Relaxed structures: Fe4CoNi15

The amount of Mn in Fe4CoNi15 was varied, by putting it in place of one Fe atom (site 2 of 2) in cells of 40 and 20 atoms. In each cell the atoms and the lattice relaxed.

Fe4CoNi15 (P4/mmm), spin-polarized, relaxed in r2SCAN+rVV10:
{"group": "P4/mmm", "cell": {"a": 3.492, "c": 17.523}, "sites": [["Co", "1a", 0, 0, 0], ["Fe", "2g", 0, 0, 0.1997], ["Fe", "2g", 0, 0, 0.3999], ["Ni", "1c", 0.5, 0.5, 0], ["Ni", "2e", 0, 0.5, 0.5], ["Ni", "2h", 0.5, 0.5, 0.1995], ["Ni", "2h", 0.5, 0.5, 0.3999], ["Ni", "4i", 0, 0.5, 0.0998], ["Ni", "4i", 0, 0.5, 0.2998]]}

Mn substituting for Fe (site 2 of 2) in Fe4CoNi15 (P4/mmm), 12.5% Mn, spin-polarized, relaxed in r2SCAN:
{"group": "I4mm", "cell": {"a": 4.956, "c": 35.287}, "sites": [["Co", "2a", 0, 0, 0.4999], ["Co", "2a", 0, 0, 0.9999], ["Fe", "2a", 0, 0, 0.0999], ["Fe", "2a", 0, 0, 0.3], ["Fe", "2a", 0, 0, 0.4002], ["Fe", "2a", 0, 0, 0.5996], ["Fe", "2a", 0, 0, 0.7], ["Fe", "2a", 0, 0, 0.8003], ["Fe", "2a", 0, 0, 0.9002], ["Mn", "2a", 0, 0, 0.1999], ["Ni", "4b", 0, 0.5, 0.0994], ["Ni", "4b", 0, 0.5, 0.2], ["Ni", "4b", 0, 0.5, 0.3004], ["Ni", "4b", 0, 0.5, 0.4003], ["Ni", "4b", 0, 0.5, 0.4999], ["Ni", "8c", 0.2484, 0.2484, 0.6493], ["Ni", "8c", 0.2484, 0.2484, 0.7506], ["Ni", "8c", 0.2499, 0.2499, 0.0498], ["Ni", "8c", 0.2499, 0.2499, 0.3503], ["Ni", "8c", 0.25, 0.25, 0.95]]}

Mn substituting for Fe (site 2 of 2) in Fe4CoNi15 (P4/mmm), 12.5% Mn, spin-polarized, relaxed in PBEsol:
{"group": "I4mm", "cell": {"a": 4.935, "c": 34.838}, "sites": [["Co", "2a", 0, 0, 0.4999], ["Co", "2a", 0, 0, 0.9999], ["Fe", "2a", 0, 0, 0.0997], ["Fe", "2a", 0, 0, 0.3001], ["Fe", "2a", 0, 0, 0.4004], ["Fe", "2a", 0, 0, 0.5995], ["Fe", "2a", 0, 0, 0.6999], ["Fe", "2a", 0, 0, 0.8003], ["Fe", "2a", 0, 0, 0.9004], ["Mn", "2a", 0, 0, 0.1999], ["Ni", "4b", 0, 0.5, 0.0994], ["Ni", "4b", 0, 0.5, 0.1999], ["Ni", "4b", 0, 0.5, 0.3004], ["Ni", "4b", 0, 0.5, 0.4004], ["Ni", "4b", 0, 0.5, 0.4999], ["Ni", "8c", 0.2488, 0.2488, 0.6493], ["Ni", "8c", 0.2488, 0.2488, 0.7505], ["Ni", "8c", 0.2499, 0.2499, 0.3504], ["Ni", "8c", 0.2499, 0.2499, 0.0494], ["Ni", "8c", 0.25, 0.25, 0.9504]]}

Mn substituting for Fe (site 2 of 2) in Fe4CoNi15 (P4/mmm), 25% Mn, spin-polarized, relaxed in r2SCAN (doubtful):
20
Lattice="3.5099 0 0 0 3.5099 0 0 0 17.6372" pbc="T T T"
Ni 1.755 0 1.744
Ni 0 1.755 1.744
Fe 0 0 3.516
Ni 1.755 1.755 3.488
Ni 1.755 0 5.24
Ni 0 1.755 5.24
Mn 0 0 7.053
Ni 1.755 1.755 7.053
Ni 1.755 0 8.866
Ni 0 1.755 8.866
Fe 0 0 10.592
Ni 1.755 1.755 10.615
Ni 1.755 0 12.366
Ni 0 1.755 12.366
Fe 0 0 14.119
Ni 1.755 1.755 14.126
Ni 1.755 0 15.876
Ni 0 1.755 15.876
Co 0 0 17.631
Ni 1.755 1.755 17.63

Mn substituting for Fe (site 2 of 2) in Fe4CoNi15 (P4/mmm), 25% Mn, spin-polarized, relaxed in PBEsol:
20
Lattice="3.4871 0 0 0 3.4871 0 0 0 17.4665" pbc="T T T"
Ni 1.744 0 1.719
Ni 0 1.744 1.719
Fe 0 0 3.475
Ni 1.744 1.744 3.461
Ni 1.744 0 5.197
Ni 0 1.744 5.197
Mn 0 0 6.983
Ni 1.744 1.744 6.983
Ni 1.744 0 8.769
Ni 0 1.744 8.769
Fe 0 0 10.491
Ni 1.744 1.744 10.505
Ni 1.744 0 12.247
Ni 0 1.744 12.247
Fe 0 0 13.989
Ni 1.744 1.744 13.99
Ni 1.744 0 15.734
Ni 0 1.744 15.734
Co 0 0 17.462
Ni 1.744 1.744 17.462

Mn substituting for Fe (site 2 of 2) in Fe4CoNi15 (P4/mmm), 25% Mn, spin-polarized, relaxed in r2SCAN+rVV10:
20
Lattice="3.4974 0 0 0 3.4974 0 0 0 17.5774" pbc="T T T"
Ni 1.749 0 1.738
Ni 0 1.749 1.738
Fe 0 0 3.503
Ni 1.749 1.749 3.476
Ni 1.749 0 5.223
Ni 0 1.749 5.223
Mn 0 0 7.029
Ni 1.749 1.749 7.029
Ni 1.749 0 8.835
Ni 0 1.749 8.835
Fe 0 0 10.557
Ni 1.749 1.749 10.579
Ni 1.749 0 12.324
Ni 0 1.749 12.324
Fe 0 0 14.071
Ni 1.749 1.749 14.078
Ni 1.749 0 15.823
Ni 0 1.749 15.823
Co 0 0 17.572
Ni 1.749 1.749 17.571

Mn substituting for Fe (site 2 of 2) in Fe4CoNi15 (P4/mmm), 25% Mn, spin-polarized, relaxed in HSE06:
20
Lattice="3.5401 0 0 0 3.5401 0 0 0 17.9882" pbc="T T T"
Ni 1.77 0 1.816
Ni 0 1.77 1.816
Fe 0 0 3.615
Ni 1.77 1.77 3.583
Ni 1.77 0 5.36
Ni 0 1.77 5.36
Mn 0 0 7.2
Ni 1.77 1.77 7.204
Ni 1.77 0 9.047
Ni 0 1.77 9.047
Fe 0 0 10.785
Ni 1.77 1.77 10.831
Ni 1.77 0 12.596
Ni 0 1.77 12.596
Fe 0 0 14.379
Ni 1.77 1.77 14.37
Ni 1.77 0 16.151
Ni 0 1.77 16.151
Co 0 0 17.983
Ni 1.77 1.77 17.98
